Relaxed structures: Ba2ZrTiO6

A uniaxial stress strained Ba2ZrTiO6 along [110]. Positive strain is tensile. The atoms and the rest of the lattice relaxed, so that the only stress is the imposed one.

Ba2ZrTiO6 (P4/mmm), -1.6% uniaxial strain along [110], relaxed in r2SCAN (VASP):
{"group": "Cmmm", "cell": {"a": 5.733, "b": 5.851, "c": 8.2}, "sites": [["Ba", "4l", 0, 0.5, 0.2605], ["O", "4e", 0.25, 0.25, 0], ["O", "4f", 0.25, 0.25, 0.5], ["O", "4k", 0, 0, 0.2619], ["Ti", "2d", 0, 0, 0.5], ["Zr", "2a", 0, 0, 0]]}

Ba2ZrTiO6 (P4/mmm), -1.6% uniaxial strain along [110], relaxed in PBEsol (VASP):
{"group": "Cmmm", "cell": {"a": 5.699, "b": 5.819, "c": 8.149}, "sites": [["Ba", "4l", 0, 0.5, 0.2607], ["O", "4e", 0.25, 0.25, 0], ["O", "4f", 0.25, 0.25, 0.5], ["O", "4k", 0, 0, 0.2617], ["Ti", "2d", 0, 0, 0.5], ["Zr", "2a", 0, 0, 0]]}

Ba2ZrTiO6 (P4/mmm), -0.8% uniaxial strain along [110], relaxed in r2SCAN (VASP):
{"group": "Cmmm", "cell": {"a": 5.78, "b": 5.839, "c": 8.185}, "sites": [["Ba", "4l", 0, 0.5, 0.2606], ["O", "4e", 0.25, 0.25, 0], ["O", "4f", 0.25, 0.25, 0.5], ["O", "4k", 0, 0, 0.2619], ["Ti", "2d", 0, 0, 0.5], ["Zr", "2a", 0, 0, 0]]}

Ba2ZrTiO6 (P4/mmm), -0.8% uniaxial strain along [110], relaxed in PBEsol (VASP):
{"group": "Cmmm", "cell": {"a": 5.746, "b": 5.806, "c": 8.134}, "sites": [["Ba", "4l", 0, 0.5, 0.2608], ["O", "4e", 0.25, 0.25, 0], ["O", "4f", 0.25, 0.25, 0.5], ["O", "4k", 0, 0, 0.2617], ["Ti", "2d", 0, 0, 0.5], ["Zr", "2a", 0, 0, 0]]}

Ba2ZrTiO6 (P4/mmm), +0.8% uniaxial strain along [110], relaxed in r2SCAN (VASP):
{"group": "Cmmm", "cell": {"a": 5.815, "b": 5.873, "c": 8.156}, "sites": [["Ba", "4l", 0, 0.5, 0.2393], ["O", "4e", 0.25, 0.25, 0], ["O", "4f", 0.25, 0.25, 0.5], ["O", "4k", 0, 0, 0.2381], ["Ti", "2a", 0, 0, 0], ["Zr", "2d", 0, 0, 0.5]]}

Ba2ZrTiO6 (P4/mmm), +0.8% uniaxial strain along [110], relaxed in PBEsol (VASP):
{"group": "Cmmm", "cell": {"a": 5.779, "b": 5.838, "c": 8.108}, "sites": [["Ba", "4l", 0, 0.5, 0.2392], ["O", "4e", 0.25, 0.25, 0], ["O", "4f", 0.25, 0.25, 0.5], ["O", "4k", 0, 0, 0.2383], ["Ti", "2a", 0, 0, 0], ["Zr", "2d", 0, 0, 0.5]]}

Ba2ZrTiO6 (P4/mmm), +1.6% uniaxial strain along [110], relaxed in r2SCAN (VASP):
{"group": "Cmmm", "cell": {"a": 5.804, "b": 5.92, "c": 8.142}, "sites": [["Ba", "4l", 0, 0.5, 0.2393], ["O", "4e", 0.25, 0.25, 0], ["O", "4f", 0.25, 0.25, 0.5], ["O", "4k", 0, 0, 0.2381], ["Ti", "2a", 0, 0, 0], ["Zr", "2d", 0, 0, 0.5]]}

Ba2ZrTiO6 (P4/mmm), +1.6% uniaxial strain along [110], relaxed in PBEsol (VASP):
{"group": "Cmmm", "cell": {"a": 5.767, "b": 5.885, "c": 8.095}, "sites": [["Ba", "4l", 0, 0.5, 0.2391], ["O", "4e", 0.25, 0.25, 0], ["O", "4f", 0.25, 0.25, 0.5], ["O", "4k", 0, 0, 0.2383], ["Ti", "2a", 0, 0, 0], ["Zr", "2d", 0, 0, 0.5]]}

Ba2ZrTiO6 (P4/mmm), +1.6% uniaxial strain along [110], other dimensions held, relaxed in r2SCAN (VASP):
{"group": "Cmmm", "cell": {"a": 5.827, "b": 5.92, "c": 8.17}, "sites": [["Ba", "4l", 0, 0.5, 0.2391], ["O", "4e", 0.25, 0.25, 0], ["O", "4f", 0.25, 0.25, 0.5], ["O", "4k", 0, 0, 0.238], ["Ti", "2a", 0, 0, 0], ["Zr", "2d", 0, 0, 0.5]]}

Ba2ZrTiO6 (P4/mmm), +1.6% uniaxial strain along [110], other dimensions held, relaxed in PBEsol (VASP):
{"group": "Cmmm", "cell": {"a": 5.792, "b": 5.885, "c": 8.121}, "sites": [["Ba", "4l", 0, 0.5, 0.2389], ["O", "4e", 0.25, 0.25, 0], ["O", "4f", 0.25, 0.25, 0.5], ["O", "4k", 0, 0, 0.2382], ["Ti", "2a", 0, 0, 0], ["Zr", "2d", 0, 0, 0.5]]}
